Monoclinic YSc2InN4 from first principles

The starting structure is that of ScN (Fm-3m), with 1/4 of the Sc replaced by In and 1/4 of the Sc replaced by Y in one ordered arrangement.

Our DFT code relaxed the cell in PBEsol, with our DFT code's soft PAW datasets, plane waves to 420 eV, Gaussian smearing of 0.02 eV. That geometry also served for the hybrid HSE06 (VASP). A copy was also relaxed with the machine-learned potential PET-OMat-S.

Computing times, on virtual CPUs of a shared Intel Xeon (Granite Rapids) server
Method | k-points | One run
PBEsol (our DFT code) | 5×7×5 | 27 s on 1 CPU
r2SCAN+D3(BJ) (our DFT code) | 5×7×5 | 27 s on 1 CPU
HSE06 (VASP) | 3×4×3 | not given
PET-OMat-S | n/a | under 1 s on 1 CPU
One run is the wall time to compute the 8-atom cell from scratch, at fixed geometry with those k-points, plus any analysis of its bands, orbitals and charges, which differs between methods.

data_YSc2InN4
_symmetry_space_group_name_H-M 'P2/m'
_symmetry_Int_Tables_number 10
_cell_length_a 5.619
_cell_length_b 3.273
_cell_length_c 5.687
_cell_angle_alpha 90
_cell_angle_beta 109.87
_cell_angle_gamma 90
loop_
_atom_site_label
_atom_site_fract_x
_atom_site_fract_y
_atom_site_fract_z
N1 0.7472 0 0.2354
N2 0.2482 0.5 0.2305
Sc1 0 0 0
Sc2 0.5 0.5 0
Y1 0.5 0 0.5
In1 0 0.5 0.5

Y has 6 N at 2.36 to 2.37 Å; Sc has 6 N at 2.23 to 2.27 Å; In has 6 N at 2.35 to 2.40 Å.

Band gap (eV): PBEsol gives 0.70, HSE06 gives 1.86
Formation energy (eV/atom): PBEsol gives −1.403, PET-OMat-S gives −1.327
Volume per atom (Å³): PBEsol gives 12.30, PET-OMat-S gives 12.71
Bulk modulus (GPa): PBEsol gives 190, PET-OMat-S gives 173
Harmonic-mean electron mass (m_e): PBEsol gives 0.267
Harmonic-mean hole mass (m_e): PBEsol gives 0.39

In PBEsol the gap is direct; the valence edge is mainly N p; the conduction edge is mainly Sc d and Y d.

At 0 K, PBEsol finds no imaginary vibration at the zone centre.